Monoclinic Ta4Ti2N3 from first principles

Ta4Ti2N3 was derived from Ta4Nb2N3 (C2/m; itself made from Ta2N by substitution) by replacing Nb by Ti.

Method
Quantum ESPRESSO relaxed the cell in PBEsol, with GBRV 1.5 ultrasoft PBEsol pseudopotentials, cutoffs of 50 Ry for the orbitals and 400 Ry for the density, and Gaussian smearing of 0.1 eV. A copy was also relaxed with the machine-learned potential MACE-MPA-0.

Computing times, on virtual CPUs of a shared AMD EPYC server
Method | k-points | One run
PBEsol (Quantum ESPRESSO) | 7×7×6 | 3.5 min on 8 CPUs
r2SCAN (VASP) | 7×7×6 | not given
MACE-MPA-0 | n/a | under 1 s on 1 CPU
One run is the wall time to compute the 9-atom cell from scratch, at fixed geometry with those k-points, plus any analysis of its bands, orbitals and charges, which differs between methods.

The density of states is a broadened average over interpolated bands, and can be 20% or more from the value at the Fermi level itself.

Structure
The crystal is monoclinic (C2/m). Its primitive cell in POSCAR format:
Ta4Ti2N3
1.0
2.5862 -4.5514 0.0382
2.5862 4.5514 0.0382
0.0716 0 4.8446
N Ti Ta
3 2 4
Direct
0.3328 0.6672 0.5
0.6672 0.3328 0.5
0 0 0
0.667 0.667 0.26
0.333 0.333 0.74
0.0071 0.3396 0.2421
0.3396 0.0071 0.2421
0.9929 0.6604 0.7579
0.6604 0.9929 0.7579

Properties
Method | Formation energy (eV/atom) | Volume per atom (Å³) | Bulk modulus (GPa) | Density of states at E_F (states/eV per atom)
PBEsol | −1.245 | 12.67 | n/a | 0.31
MACE-MPA-0 | −1.076 | 13.13 | 275 | n/a

It has no band gap in PBEsol, and the states at the Fermi level are mainly Ta d and Ti d.

Stability
At 0 K, MACE-MPA-0 finds no imaginary vibration in a supercell of 72 atoms.